Relaxed structures: WO3

Biaxial strain was applied to WO3 in the (100) plane. Positive strain is tensile. The atoms and the rest of the lattice relaxed, so that the only stress is the imposed one.

WO3 (P4/nmm), relaxed in rev-vdW-DF2 (CP2K):
{"group": "P4/nmm", "origin": 2, "cell": {"a": 5.316, "c": 3.932}, "sites": [["O", "2c", 0.25, 0.25, 0.4889], ["O", "4d", 0, 0, 0], ["W", "2c", 0.25, 0.25, 0.9356]]}

WO3 (P4/nmm), -1.2% biaxial strain in the (100) plane, relaxed in HSE06 (our DFT code):
{"group": "Pmmn", "origin": 2, "cell": {"a": 5.217, "b": 5.331, "c": 3.932}, "sites": [["O", "2b", 0.25, 0.75, 0.5091], ["O", "4c", 0, 0, 0], ["W", "2b", 0.25, 0.75, 0.0693]]}

WO3 (P4/nmm), -1.2% biaxial strain in the (100) plane, relaxed in PBEsol (our DFT code):
{"group": "Pmmn", "origin": 2, "cell": {"a": 5.251, "b": 5.37, "c": 3.885}, "sites": [["O", "2b", 0.25, 0.75, 0.5136], ["O", "4c", 0, 0, 0], ["W", "2b", 0.25, 0.75, 0.061]]}

WO3 (P4/nmm), -1.2% biaxial strain in the (100) plane, relaxed in r2SCAN (our DFT code):
{"group": "Pmmn", "origin": 2, "cell": {"a": 5.237, "b": 5.353, "c": 3.921}, "sites": [["O", "2b", 0.25, 0.75, 0.5117], ["O", "4c", 0, 0, 0], ["W", "2b", 0.25, 0.75, 0.0673]]}

WO3 (P4/nmm), -1.2% biaxial strain in the (100) plane, relaxed in MS-PBEl (VASP):
{"group": "Pmmn", "origin": 2, "cell": {"a": 5.281, "b": 5.396, "c": 3.95}, "sites": [["O", "2b", 0.25, 0.75, 0.5091], ["O", "4c", 0, 0, 0], ["W", "2b", 0.25, 0.75, 0.0638]]}

WO3 (P4/nmm), -1.2% biaxial strain in the (100) plane, relaxed in rev-vdW-DF2 (CP2K):
{"group": "Pmmn", "origin": 2, "cell": {"a": 5.252, "b": 5.372, "c": 3.886}, "sites": [["O", "2b", 0.25, 0.75, 0.5134], ["O", "4c", 0, 0, 0], ["W", "2b", 0.25, 0.75, 0.0606]]}

WO3 (P4/nmm), -2.4% biaxial strain in the (100) plane, relaxed in HSE06 (our DFT code):
{"group": "Pmmn", "origin": 2, "cell": {"a": 5.154, "b": 5.385, "c": 3.884}, "sites": [["O", "2b", 0.25, 0.75, 0.5125], ["O", "4c", 0, 0, 0], ["W", "2b", 0.25, 0.75, 0.0665]]}

WO3 (P4/nmm), -2.4% biaxial strain in the (100) plane, relaxed in PBEsol (our DFT code):
{"group": "Pmmn", "origin": 2, "cell": {"a": 5.187, "b": 5.429, "c": 3.838}, "sites": [["O", "2b", 0.25, 0.75, 0.5158], ["O", "4c", 0, 0, 0], ["W", "2b", 0.25, 0.75, 0.0566]]}

WO3 (P4/nmm), -2.4% biaxial strain in the (100) plane, relaxed in r2SCAN (our DFT code):
{"group": "Pmmn", "origin": 2, "cell": {"a": 5.173, "b": 5.409, "c": 3.873}, "sites": [["O", "2b", 0.25, 0.75, 0.5147], ["O", "4c", 0, 0, 0], ["W", "2b", 0.25, 0.75, 0.064]]}

WO3 (P4/nmm), -2.4% biaxial strain in the (100) plane, relaxed in MS-PBEl (VASP):
{"group": "Pmmn", "origin": 2, "cell": {"a": 5.216, "b": 5.451, "c": 3.902}, "sites": [["O", "2b", 0.25, 0.75, 0.5123], ["O", "4c", 0, 0, 0], ["W", "2b", 0.25, 0.75, 0.0607]]}

WO3 (P4/nmm), -2.4% biaxial strain in the (100) plane, relaxed in rev-vdW-DF2 (CP2K):
{"group": "Pmmn", "origin": 2, "cell": {"a": 5.189, "b": 5.43, "c": 3.838}, "sites": [["O", "2b", 0.25, 0.75, 0.5152], ["O", "4c", 0, 0, 0], ["W", "2b", 0.25, 0.75, 0.0558]]}

WO3 (P4/nmm), -3.6% biaxial strain in the (100) plane, relaxed in HSE06 (our DFT code) (doubtful: the cell's symmetry or starting geometry may have kept it from a lower structure):
{"group": "Cmmm", "cell": {"a": 5.09, "b": 5.513, "c": 3.836}, "sites": [["O", "2c", 0, 0.5, 0.5], ["O", "4e", 0.25, 0.25, 0], ["W", "2b", 0, 0.5, 0]]}

WO3 (P4/nmm), -3.6% biaxial strain in the (100) plane, relaxed in PBEsol (our DFT code) (doubtful: the cell's symmetry or starting geometry may have kept it from a lower structure):
{"group": "Cmmm", "cell": {"a": 5.123, "b": 5.543, "c": 3.791}, "sites": [["O", "2c", 0, 0.5, 0.5], ["O", "4e", 0.25, 0.25, 0], ["W", "2b", 0, 0.5, 0]]}

WO3 (P4/nmm), -3.6% biaxial strain in the (100) plane, relaxed in r2SCAN (our DFT code) (doubtful: the cell's symmetry or starting geometry may have kept it from a lower structure):
{"group": "Cmmm", "cell": {"a": 5.11, "b": 5.536, "c": 3.826}, "sites": [["O", "2c", 0, 0.5, 0.5], ["O", "4e", 0.25, 0.25, 0], ["W", "2b", 0, 0.5, 0]]}

WO3 (P4/nmm), -3.6% biaxial strain in the (100) plane, relaxed in AM05 (Quantum ESPRESSO) (doubtful: the cell's symmetry or starting geometry may have kept it from a lower structure):
{"group": "Cmmm", "cell": {"a": 5.125, "b": 5.544, "c": 3.808}, "sites": [["O", "2c", 0, 0.5, 0.5], ["O", "4e", 0.25, 0.25, 0], ["W", "2b", 0, 0.5, 0]]}

WO3 (P4/nmm), -3.6% biaxial strain in the (100) plane, relaxed in MS-PBEl (VASP) (doubtful: the cell's symmetry or starting geometry may have kept it from a lower structure):
{"group": "Cmmm", "cell": {"a": 5.152, "b": 5.57, "c": 3.854}, "sites": [["O", "2c", 0, 0.5, 0.5], ["O", "4e", 0.25, 0.25, 0], ["W", "2b", 0, 0.5, 0]]}

WO3 (P4/nmm), -3.6% biaxial strain in the (100) plane, relaxed in rev-vdW-DF2 (CP2K) (doubtful: the cell's symmetry or starting geometry may have kept it from a lower structure):
{"group": "Cmmm", "cell": {"a": 5.125, "b": 5.54, "c": 3.791}, "sites": [["O", "2c", 0, 0.5, 0.5], ["O", "4e", 0.25, 0.25, 0], ["W", "2b", 0, 0.5, 0]]}

WO3 (P4/nmm), -3.6% biaxial strain in the (100) plane, other dimensions held, relaxed in HSE06 (our DFT code):
{"group": "Pmmn", "origin": 2, "cell": {"a": 5.09, "b": 5.28, "c": 3.836}, "sites": [["O", "2b", 0.25, 0.75, 0.5243], ["O", "4c", 0, 0, 0], ["W", "2b", 0.25, 0.75, 0.0741]]}

WO3 (P4/nmm), -3.6% biaxial strain in the (100) plane, other dimensions held, relaxed in PBEsol (our DFT code):
{"group": "Pmmn", "origin": 2, "cell": {"a": 5.123, "b": 5.315, "c": 3.791}, "sites": [["O", "2b", 0.25, 0.75, 0.5274], ["O", "4c", 0, 0, 0], ["W", "2b", 0.25, 0.75, 0.0659]]}

WO3 (P4/nmm), -3.6% biaxial strain in the (100) plane, other dimensions held, relaxed in r2SCAN (our DFT code):
{"group": "Pmmn", "origin": 2, "cell": {"a": 5.11, "b": 5.301, "c": 3.826}, "sites": [["O", "2b", 0.25, 0.75, 0.5263], ["O", "4c", 0, 0, 0], ["W", "2b", 0.25, 0.75, 0.0721]]}

WO3 (P4/nmm), -3.6% biaxial strain in the (100) plane, other dimensions held, relaxed in MS-PBEl (VASP):
{"group": "Pmmn", "origin": 2, "cell": {"a": 5.152, "b": 5.345, "c": 3.854}, "sites": [["O", "2b", 0.25, 0.75, 0.5233], ["O", "4c", 0, 0, 0], ["W", "2b", 0.25, 0.75, 0.0679]]}

WO3 (P4/nmm), -3.6% biaxial strain in the (100) plane, other dimensions held, relaxed in rev-vdW-DF2 (CP2K):
{"group": "Pmmn", "origin": 2, "cell": {"a": 5.125, "b": 5.316, "c": 3.791}, "sites": [["O", "2b", 0.25, 0.75, 0.5262], ["O", "4c", 0, 0, 0], ["W", "2b", 0.25, 0.75, 0.0644]]}
